Relaxed structures: LuAgSSe

Biaxial strain was applied to LuAgSSe in the (11-20) plane. Positive strain is tensile. Indices refer to the conventional cell of the ordered crystal (R-3m). The atoms and the rest of the lattice relaxed, so that the only stress is the imposed one.

LuAgSSe (R-3m), relaxed in r2SCAN+D3(BJ):
{"group": "R-3m", "cell": {"a": 4.294, "c": 33.137}, "sites": [["Ag", "6c", 0, 0, 0.1896], ["Lu", "6c", 0, 0, 0.3876], ["S", "6c", 0, 0, 0.3032], ["Se", "6c", 0, 0, 0.1072]]}

LuAgSSe (R-3m), -3% biaxial strain in the (11-20) plane, relaxed in r2SCAN:
{"group": "C2/m", "cell": {"a": 7.259, "b": 4.505, "c": 11.052, "beta": 102.65}, "sites": [["Ag", "4i", 0.1988, 0, 0.5718], ["Lu", "4i", 0.1108, 0.5, 0.8388], ["S", "4i", 0.2105, 0.5, 0.0919], ["Se", "4i", 0.1173, 0, 0.3215]]}

LuAgSSe (R-3m), -3% biaxial strain in the (11-20) plane, relaxed in PBEsol:
{"group": "C2/m", "cell": {"a": 7.193, "b": 4.462, "c": 10.832, "beta": 102.79}, "sites": [["Ag", "4i", 0.2, 0, 0.575], ["Lu", "4i", 0.1085, 0.5, 0.8363], ["S", "4i", 0.2118, 0.5, 0.0915], ["Se", "4i", 0.1158, 0, 0.3227]]}

LuAgSSe (R-3m), -3% biaxial strain in the (11-20) plane, relaxed in r2SCAN+D3(BJ):
{"group": "C2/m", "cell": {"a": 7.215, "b": 4.478, "c": 10.98, "beta": 102.65}, "sites": [["Ag", "4i", 0.1994, 0, 0.5724], ["Lu", "4i", 0.11, 0.5, 0.8379], ["S", "4i", 0.2109, 0.5, 0.0916], ["Se", "4i", 0.1165, 0, 0.3215]]}

LuAgSSe (R-3m), -1.5% biaxial strain in the (11-20) plane, relaxed in r2SCAN:
{"group": "C2/m", "cell": {"a": 7.372, "b": 4.413, "c": 11.223, "beta": 102.65}, "sites": [["Ag", "4i", 0.1939, 0, 0.5699], ["Lu", "4i", 0.1123, 0.5, 0.8384], ["S", "4i", 0.2031, 0.5, 0.0912], ["Se", "4i", 0.1125, 0, 0.3214]]}

LuAgSSe (R-3m), -1.5% biaxial strain in the (11-20) plane, relaxed in PBEsol:
{"group": "C2/m", "cell": {"a": 7.304, "b": 4.372, "c": 10.999, "beta": 102.79}, "sites": [["Ag", "4i", 0.1951, 0, 0.573], ["Lu", "4i", 0.1108, 0.5, 0.8361], ["S", "4i", 0.2036, 0.5, 0.0907], ["Se", "4i", 0.1118, 0, 0.3228]]}

LuAgSSe (R-3m), -1.5% biaxial strain in the (11-20) plane, relaxed in r2SCAN+D3(BJ):
{"group": "C2/m", "cell": {"a": 7.327, "b": 4.386, "c": 11.15, "beta": 102.65}, "sites": [["Ag", "4i", 0.1943, 0, 0.5705], ["Lu", "4i", 0.1117, 0.5, 0.8375], ["S", "4i", 0.2033, 0.5, 0.091], ["Se", "4i", 0.112, 0, 0.3215]]}

LuAgSSe (R-3m), +1.5% biaxial strain in the (11-20) plane, relaxed in r2SCAN:
{"group": "C2/m", "cell": {"a": 7.596, "b": 4.231, "c": 11.565, "beta": 102.65}, "sites": [["Ag", "4i", 0.1857, 0, 0.5672], ["Lu", "4i", 0.1118, 0.5, 0.8377], ["S", "4i", 0.1921, 0.5, 0.0904], ["Se", "4i", 0.1013, 0, 0.3222]]}

LuAgSSe (R-3m), +1.5% biaxial strain in the (11-20) plane, relaxed in PBEsol:
{"group": "C2/m", "cell": {"a": 7.527, "b": 4.193, "c": 11.334, "beta": 102.79}, "sites": [["Ag", "4i", 0.1865, 0, 0.5699], ["Lu", "4i", 0.1119, 0.5, 0.836], ["S", "4i", 0.1912, 0.5, 0.0894], ["Se", "4i", 0.103, 0, 0.3235]]}

LuAgSSe (R-3m), +1.5% biaxial strain in the (11-20) plane, relaxed in r2SCAN+D3(BJ):
{"group": "C2/m", "cell": {"a": 7.55, "b": 4.206, "c": 11.49, "beta": 102.65}, "sites": [["Ag", "4i", 0.1857, 0, 0.5677], ["Lu", "4i", 0.1118, 0.5, 0.8369], ["S", "4i", 0.1917, 0.5, 0.0901], ["Se", "4i", 0.102, 0, 0.3222]]}

LuAgSSe (R-3m), +3% biaxial strain in the (11-20) plane, relaxed in r2SCAN:
{"group": "C2/m", "cell": {"a": 7.708, "b": 4.148, "c": 11.736, "beta": 102.65}, "sites": [["Ag", "4i", 0.1832, 0, 0.5665], ["Lu", "4i", 0.1095, 0.5, 0.8377], ["S", "4i", 0.1888, 0.5, 0.0904], ["Se", "4i", 0.0942, 0, 0.323]]}

LuAgSSe (R-3m), +3% biaxial strain in the (11-20) plane, relaxed in PBEsol:
{"group": "C2/m", "cell": {"a": 7.638, "b": 4.108, "c": 11.502, "beta": 102.79}, "sites": [["Ag", "4i", 0.1834, 0, 0.5688], ["Lu", "4i", 0.1105, 0.5, 0.8362], ["S", "4i", 0.1872, 0.5, 0.0891], ["Se", "4i", 0.0973, 0, 0.3243]]}

LuAgSSe (R-3m), +3% biaxial strain in the (11-20) plane, relaxed in r2SCAN+D3(BJ):
{"group": "C2/m", "cell": {"a": 7.661, "b": 4.122, "c": 11.66, "beta": 102.65}, "sites": [["Ag", "4i", 0.1829, 0, 0.5669], ["Lu", "4i", 0.1101, 0.5, 0.8369], ["S", "4i", 0.1881, 0.5, 0.09], ["Se", "4i", 0.0958, 0, 0.323]]}

LuAgSSe (R-3m), +3% biaxial strain in the (11-20) plane, other dimensions held, relaxed in r2SCAN:
{"group": "C2/m", "cell": {"a": 7.708, "b": 4.321, "c": 11.736, "beta": 102.65}, "sites": [["Ag", "4i", 0.186, 0, 0.5657], ["Lu", "4i", 0.1118, 0.5, 0.8401], ["S", "4i", 0.1937, 0.5, 0.0911], ["Se", "4i", 0.1001, 0, 0.322]]}

LuAgSSe (R-3m), +3% biaxial strain in the (11-20) plane, other dimensions held, relaxed in PBEsol:
{"group": "C2/m", "cell": {"a": 7.638, "b": 4.281, "c": 11.502, "beta": 102.79}, "sites": [["Ag", "4i", 0.1868, 0, 0.5683], ["Lu", "4i", 0.1119, 0.5, 0.8384], ["S", "4i", 0.193, 0.5, 0.0904], ["Se", "4i", 0.1022, 0, 0.3237]]}

LuAgSSe (R-3m), +3% biaxial strain in the (11-20) plane, other dimensions held, relaxed in r2SCAN+D3(BJ):
{"group": "C2/m", "cell": {"a": 7.661, "b": 4.294, "c": 11.66, "beta": 102.65}, "sites": [["Ag", "4i", 0.1861, 0, 0.5663], ["Lu", "4i", 0.1118, 0.5, 0.8392], ["S", "4i", 0.1934, 0.5, 0.0909], ["Se", "4i", 0.101, 0, 0.3221]]}
